Relaxed structures: BiSbSeTe2

Sheets with different numbers of (001) layers were taken from layered BiSbSeTe2, stacked as in the bulk. Indices refer to the conventional cell of the ordered crystal (Pm). Each sheet stands free in vacuum, and its atoms and in-plane lattice relaxed.

A sheet of BiSbSeTe2 (Pm), 1 layer, relaxed in PBE+D3(BJ) (GPAW):
10
Lattice="4.2054 0 0 0 7.2947 0 0 0 20.3144" pbc="T T F"
Te 2.103 1.182 6.44
Se 0 4.914 6.572
Sb 2.103 6.023 8.055
Bi 0 2.522 8.215
Te 0 7.235 10.043
Se 2.103 3.677 10.122
Bi 2.103 1.277 12.02
Sb 0 4.791 12.017
Te 2.103 6.014 13.712
Te 0 2.487 13.868

A sheet of BiSbSeTe2 (Pm), 2 layers, relaxed in PBE+D3(BJ) (GPAW):
20
Lattice="4.2167 0 0 0 7.3124 0 0 0 30.2033" pbc="T T F"
Te 2.108 1.178 6.43
Se 0 4.902 6.553
Sb 2.108 6.017 8.017
Bi 0 2.513 8.206
Te 0 7.22 10.005
Se 2.108 3.691 10.105
Bi 2.108 1.268 11.94
Sb 0 4.801 12.029
Te 2.108 6.06 13.709
Te 0 2.44 13.81
Te 2.108 3.66 16.388
Se 0 0.057 16.458
Sb 2.108 1.174 17.962
Bi 0 4.999 18.162
Te 0 2.386 19.938
Se 2.108 6.146 20.057
Bi 2.108 3.736 21.924
Sb 0 7.263 21.937
Te 2.108 1.175 23.622
Te 0 4.943 23.767
